Relaxed structures: V3W3Mo

Films of V3W3Mo were cut with (001), (010) or (100) faces. Each has the bulk's composition, and bare surfaces. Indices refer to the conventional cell of the ordered crystal (P-1). The in-plane lattice was held at the bulk's, and all atoms relaxed.

V3W3Mo (P-1), relaxed in PBEsol:
{"group": "P-1", "cell": {"a": 5.105, "b": 6.673, "c": 6.674, "alpha": 99.07, "beta": 110.0, "gamma": 102.04}, "sites": [["Mo", "2i", 0.0016, 0.7532, 0.2474], ["V", "2i", 0.1392, 0.3896, 0.1758], ["V", "2i", 0.142, 0.894, 0.6813], ["V", "2i", 0.2834, 0.0347, 0.1059], ["W", "2i", 0.2852, 0.5367, 0.6075], ["W", "2i", 0.4256, 0.1772, 0.5329], ["W", "2i", 0.4284, 0.6831, 0.0341]]}

The (001) surface of V3W3Mo (P-1), 12.1 Å film, relaxed in r2SCAN:
28
Lattice="5.1399 -0.002 0 -1.4032 6.5569 0 0 0 24.7484" pbc="T T F"
W 3.048 6.301 6.724
W -0.748 3.942 7.058
V 0.745 1.75 7.463
Mo 0.677 6.077 7.805
V 2.05 3.881 8.213
V 3.441 1.626 8.562
W 3.46 6.001 9.124
W -0.289 3.7 9.505
V 1.118 1.514 9.945
V 1.122 5.849 10.397
Mo 2.509 3.577 10.827
V 3.912 1.382 11.276
W 3.918 5.699 11.726
W 0.18 3.468 12.177
W 1.58 1.246 12.571
W 1.58 5.569 13.022
V 2.989 3.33 13.473
Mo 4.392 1.135 13.922
V -0.764 5.421 14.351
V 0.642 3.199 14.804
W 2.05 1.013 15.243
W 2.038 5.267 15.625
V 3.459 3.085 16.187
V 4.85 0.831 16.536
Mo -0.319 5.193 16.943
V 1.015 2.963 17.285
W 2.509 0.771 17.691
W 2.449 4.967 18.024

The (001) surface of V3W3Mo (P-1), 12.1 Å film, relaxed in PBEsol:
28
Lattice="5.1051 -0.0007 0 -1.3921 6.5269 0 0 0 24.7484" pbc="T T F"
W 3.021 6.272 6.751
W -0.753 3.93 7.085
V 0.724 1.746 7.497
Mo 0.667 6.051 7.831
V 2.036 3.864 8.236
V 3.411 1.623 8.591
W 3.431 5.973 9.149
W -0.288 3.685 9.528
V 1.109 1.507 9.956
V 1.112 5.825 10.409
Mo 2.488 3.561 10.835
V 3.885 1.377 11.273
W 3.891 5.677 11.73
W 0.174 3.449 12.181
W 1.576 1.243 12.568
W 1.572 5.542 13.018
V 2.97 3.314 13.475
Mo 4.367 1.131 13.913
V -0.754 5.394 14.34
V 0.641 3.185 14.793
W 2.038 1.008 15.221
W 2.032 5.246 15.599
V 3.444 3.069 16.157
V 4.82 0.828 16.512
Mo -0.309 5.168 16.918
V 1.026 2.946 17.252
W 2.503 0.763 17.663
W 2.442 4.946 17.998

The (010) surface of V3W3Mo (P-1), 12.6 Å film, relaxed in r2SCAN:
28
Lattice="6.7078 0.0063 0 -1.7512 4.8323 0 0 0 25.1763" pbc="T T F"
W 1.871 4.574 6.707
V 1.586 1.94 7.138
W -0.498 4.137 7.471
Mo 5.824 1.508 7.808
W 3.677 3.653 8.256
V 3.327 1.009 8.743
V 1.223 3.207 9.201
V 0.863 0.582 9.632
V 5.467 2.785 10.064
W 5.122 0.17 10.525
Mo 2.974 2.369 11.005
W 0.868 4.561 11.43
V 0.533 1.941 11.907
W 5.125 4.132 12.357
W 4.762 1.513 12.819
V 2.646 3.698 13.269
W 2.312 1.078 13.746
Mo 0.205 3.27 14.172
W -0.192 0.636 14.652
V 4.42 2.86 15.113
V 4.068 0.225 15.544
V 1.957 2.432 15.975
V -0.148 4.63 16.434
W -0.498 1.986 16.92
Mo 4.063 4.137 17.368
W 3.678 1.502 17.705
V 1.593 3.699 18.039
W 1.309 1.065 18.469

The (010) surface of V3W3Mo (P-1), 12.6 Å film, relaxed in PBEsol:
28
Lattice="6.6735 0.0005 0 -1.7464 4.797 0 0 0 25.1763" pbc="T T F"
W 1.865 4.52 6.736
V 1.58 1.9 7.159
W -0.499 4.087 7.491
Mo 5.801 1.474 7.831
W 3.665 3.599 8.28
V 3.312 0.982 8.769
V 1.216 3.17 9.219
V 0.862 0.573 9.649
V 5.444 2.76 10.08
W 5.1 0.164 10.533
Mo 2.96 2.343 11.009
W 0.863 4.517 11.436
V 0.528 1.922 11.91
W 5.095 4.097 12.358
W 4.737 1.497 12.818
V 2.63 3.671 13.266
W 2.295 1.076 13.74
Mo 0.198 3.25 14.167
W -0.195 0.632 14.644
V 4.388 2.834 15.097
V 4.042 0.223 15.527
V 1.942 2.424 15.957
V -0.154 4.611 16.407
W -0.507 1.995 16.896
Mo 4.031 4.12 17.346
W 3.658 1.506 17.685
V 1.579 3.694 18.018
W 1.293 1.073 18.44

The (100) surface of V3W3Mo (P-1), 9.2 Å film, relaxed in r2SCAN:
28
Lattice="6.7053 0.0042 0 -1.0544 6.6244 0 0 0 21.5428" pbc="T T F"
W 5.2 1.339 6.783
W 1.276 4.582 6.789
W 3.752 5.383 7.238
V 0.933 2.066 7.308
V 3.326 2.858 7.877
V -0.523 6.198 7.866
Mo 3.007 0.293 8.398
Mo 5.882 3.572 8.369
V 5.492 1.052 9.109
V 1.608 4.338 9.129
V 1.242 1.802 9.765
W 4.07 5.113 9.76
W 3.694 2.561 10.444
W -0.157 5.872 10.431
W -0.483 3.288 11.098
W 2.315 6.602 11.112
W 5.847 0.741 11.782
V 1.969 4.047 11.778
V 1.604 1.511 12.414
V 4.425 4.802 12.434
Mo 0.205 5.557 13.145
Mo 4.035 2.282 13.174
V -0.114 2.992 13.666
V 2.68 6.276 13.676
V 2.279 3.784 14.234
W 6.165 0.471 14.305
W 1.935 1.268 14.754
W 4.717 4.516 14.76

The (100) surface of V3W3Mo (P-1), 9.2 Å film, relaxed in PBEsol:
28
Lattice="6.6737 0.0012 0 -1.0523 6.59 0 0 0 21.5428" pbc="T T F"
W 5.174 1.334 6.805
W 1.266 4.557 6.811
V 0.921 2.06 7.337
W 3.728 5.356 7.255
V 3.312 2.84 7.89
V -0.521 6.163 7.879
Mo 2.992 0.29 8.409
Mo 5.851 3.553 8.387
V 5.467 1.044 9.126
V 1.6 4.313 9.147
V 1.233 1.794 9.77
W 4.049 5.084 9.769
W 3.675 2.544 10.445
W -0.157 5.841 10.431
W -0.481 3.274 11.098
W 2.298 6.566 11.112
W 5.819 0.735 11.774
V 1.961 4.023 11.773
V 1.594 1.504 12.396
V 4.4 4.775 12.417
Mo 0.202 5.528 13.134
Mo 4.017 2.266 13.156
V -0.118 2.978 13.653
V 2.663 6.245 13.664
V 2.273 3.758 14.206
W 6.139 0.462 14.288
W 1.928 1.261 14.732
W 4.694 4.485 14.738
